Tetragonal ZrTiCo2Ni12 from first principles

ZrTiCo2Ni12 was derived from TiCoNi6 (P4/mmm) by replacing 50% of the Ti by Zr in an ordered pattern.

Structure relaxed by PBEsol in the program VASP. Relaxed separately: the machine-learned potential PET-OMat-S.

Computing times, on virtual CPUs of a shared AMD EPYC server
Method | k-points | One run
PBEsol (VASP) | 7×7×7 | not given
r2SCAN (our DFT code) | 7×7×7 | 90 s on 2 CPUs
PET-OMat-S | n/a | under 1 s on 1 CPU
PBEsol+DMFT (w2dynamics) | 6×6×6 | not given
One run is the wall time to compute the 16-atom cell from scratch, at fixed geometry with those k-points, plus any analysis of its bands, orbitals and charges, which differs between methods. DMFT's k-points and times are for primitive cells, which can have fewer atoms, and one run covers its bands and all the iterations of its loop.

The anisotropy is the energy with the spins across an axis, as a mean over such directions, less that with them along it. Here that axis is the crystal's main axis of symmetry. It is the spin-orbit part alone, with no dipolar or shape energy, for a perfectly ordered crystal at 0 K, from the magnetic force theorem on a finer k-mesh than the one listed (in the first method, 13×13×13). In tests on 17 metals, PBEsol gave the measured sign for 16, but came within a factor of two for only 10. Bulk ZrTiCo2Ni12 was computed with parallel spins. At its relaxed geometry under PBEsol, one antiparallel start ends about 25 meV per magnetic atom higher, and no other order was tried.

The crystal is tetragonal (I4/mmm). Its primitive cell in fractional coordinates:
a, b, c = 6.151, 6.151, 6.151 Å; α, β, γ = 70.55°, 109.52°, 70.55°
Zr 0 0 0
Ti 0.5 0 0.5
Co 0 0.5 0.5
Co 0.5 0.5 0
Ni 0.7455 0.5089 0.7455
Ni 0.2545 0.4911 0.2545
Ni 0.2545 0 0.7455
Ni 0.7455 0 0.2545
Ni 0.2539 0.2596 0.9943
Ni 0.7461 0.2596 0.4865
Ni 0.2539 0.7404 0.5135
Ni 0.7461 0.7404 0.0057
Ni 0.4865 0.2596 0.7461
Ni 0.9943 0.2596 0.2539
Ni 0.0057 0.7404 0.7461
Ni 0.5135 0.7404 0.2539

At 0 K, PBEsol in our DFT code finds no imaginary vibration at the zone centre. Its PBEsol energy of mixing from TiCoNi6 and ZrCoNi6 in the P4/mmm structure is +3 meV/atom.

Method | Formation energy (eV/atom) | Spin moment per atom (μB) | Volume per atom (Å³) | Magnetocrystalline anisotropy (positive for an easy axis), in meV/atom
PBEsol | −0.181 | 0.44 | 11.20 | −0.048
PET-OMat-S | −0.172 | n/a | 11.63 | n/a

It has no band gap in PBEsol, and the states at the Fermi level are mainly Ni d and Co d. The hybrid HSE06 in our DFT code has no result, as its electronic state failed the program's own checks. Dynamical mean-field theory (PBEsol+DMFT in w2dynamics; U = 7.3 eV and J = 0.88 eV on Co d; U = 8.5 eV and J = 0.93 eV on Ni d; U = 3.7 eV and J = 0.57 eV on Ti d) describes the paramagnet at 600 K. Such results depend on U and J. The paramagnet is a bad metal, in which d electrons of Co scatter too strongly to form quasiparticles, so it has no mass enhancement. It has unscreened d moments of up to 1.5 μB.